Relaxed structures: TlBr2I

In TlBr2I, every Tl atom was replaced by Sc, Ga or In. Each began in the structure of TlBr2I, and the atoms and the lattice relaxed within its symmetry.

TlBr2I (P63/mmc), relaxed in AM05 (VASP):
{"group": "P6_3/mmc", "cell": {"a": 5.31, "c": 16.447}, "sites": [["Br", "4f", "1/3", "2/3", 0.0854], ["I", "2c", "1/3", "2/3", 0.25], ["Tl", "2a", 0, 0, 0]]}

TlBr2I (P63/mmc), relaxed in HISS (our DFT code):
{"group": "P6_3/mmc", "cell": {"a": 5.29, "c": 16.536}, "sites": [["Br", "4f", "1/3", "2/3", 0.0873], ["I", "2c", "1/3", "2/3", 0.25], ["Tl", "2a", 0, 0, 0]]}

TlBr2I (P63/mmc), relaxed in LDA (CP2K):
{"group": "P6_3/mmc", "cell": {"a": 5.062, "c": 16.381}, "sites": [["Br", "4f", "1/3", "2/3", 0.0838], ["I", "2c", "1/3", "2/3", 0.25], ["Tl", "2a", 0, 0, 0]]}

GaBr2I (P63/mmc), relaxed in r2SCAN (our DFT code):
{"group": "P6_3/mmc", "cell": {"a": 4.682, "c": 17.239}, "sites": [["Br", "4f", "1/3", "2/3", 0.0918], ["Ga", "2a", 0, 0, 0], ["I", "2c", "1/3", "2/3", 0.25]]}

GaBr2I (P63/mmc), relaxed in AM05 (VASP):
{"group": "P6_3/mmc", "cell": {"a": 4.862, "c": 16.586}, "sites": [["Br", "4f", "1/3", "2/3", 0.0868], ["Ga", "2a", 0, 0, 0], ["I", "2c", "1/3", "2/3", 0.25]]}

GaBr2I (P63/mmc), relaxed in HISS (our DFT code):
{"group": "P6_3/mmc", "cell": {"a": 4.867, "c": 16.729}, "sites": [["Br", "4f", "1/3", "2/3", 0.0892], ["Ga", "2a", 0, 0, 0], ["I", "2c", "1/3", "2/3", 0.25]]}

GaBr2I (P63/mmc), relaxed in LDA (CP2K) (doubtful: it relaxed to a cell whose proportions differ from the given one's by over 8%):
{"group": "P6_3/mmc", "cell": {"a": 4.266, "c": 17.681}, "sites": [["Br", "4f", "1/3", "2/3", 0.095], ["Ga", "2a", 0, 0, 0], ["I", "2c", "1/3", "2/3", 0.25]]}

InBr2I (P63/mmc), unstable to distortion according to a learned potential, relaxed in r2SCAN (our DFT code):
{"group": "P6_3/mmc", "cell": {"a": 5.087, "c": 17.065}, "sites": [["Br", "4f", "1/3", "2/3", 0.0901], ["I", "2c", "1/3", "2/3", 0.25], ["In", "2a", 0, 0, 0]]}

InBr2I (P63/mmc), unstable to distortion according to a learned potential, relaxed in PBEsol (our DFT code):
{"group": "P6_3/mmc", "cell": {"a": 4.977, "c": 16.957}, "sites": [["Br", "4f", "1/3", "2/3", 0.0902], ["I", "2c", "1/3", "2/3", 0.25], ["In", "2a", 0, 0, 0]]}

InBr2I (P63/mmc), unstable to distortion according to a learned potential, relaxed in AM05 (VASP):
{"group": "P6_3/mmc", "cell": {"a": 5.216, "c": 16.601}, "sites": [["Br", "4f", "1/3", "2/3", 0.0868], ["I", "2c", "1/3", "2/3", 0.25], ["In", "2a", 0, 0, 0]]}

InBr2I (P63/mmc), unstable to distortion according to a learned potential, relaxed in HISS (our DFT code):
{"group": "P6_3/mmc", "cell": {"a": 5.229, "c": 16.644}, "sites": [["Br", "4f", "1/3", "2/3", 0.0883], ["I", "2c", "1/3", "2/3", 0.25], ["In", "2a", 0, 0, 0]]}

ScBr2I (P63/mmc), held on the lattice of TlBr2I, relaxed in r2SCAN (our DFT code):
{"group": "P6_3/mmc", "cell": {"a": 5.247, "c": 16.654}, "sites": [["Br", "4f", "1/3", "2/3", 0.0316], ["I", "2c", "1/3", "2/3", 0.25], ["Sc", "2a", 0, 0, 0]]}

ScBr2I (P63/mmc), held on the lattice of TlBr2I, relaxed in PBEsol (our DFT code):
{"group": "P6_3/mmc", "cell": {"a": 5.182, "c": 16.381}, "sites": [["Br", "4f", "1/3", "2/3", 0.0324], ["I", "2c", "1/3", "2/3", 0.25], ["Sc", "2a", 0, 0, 0]]}

ScBr2I (P63/mmc), held on the lattice of TlBr2I, relaxed in AM05 (VASP):
{"group": "P6_3/mmc", "cell": {"a": 5.308, "c": 16.449}, "sites": [["Br", "4f", "1/3", "2/3", 0.0232], ["I", "2c", "1/3", "2/3", 0.25], ["Sc", "2a", 0, 0, 0]]}

ScBr2I (P63/mmc), held on the lattice of TlBr2I, relaxed in HISS (our DFT code):
{"group": "P6_3/mmc", "cell": {"a": 5.289, "c": 16.537}, "sites": [["Br", "4f", "1/3", "2/3", 0.0166], ["I", "2c", "1/3", "2/3", 0.25], ["Sc", "2a", 0, 0, 0]]}

ScBr2I (P63/mmc), held on the lattice of TlBr2I, relaxed in LDA (CP2K):
{"group": "P6_3/mmc", "cell": {"a": 5.064, "c": 16.37}, "sites": [["Br", "4f", "1/3", "2/3", 0.0396], ["I", "2c", "1/3", "2/3", 0.25], ["Sc", "2a", 0, 0, 0]]}
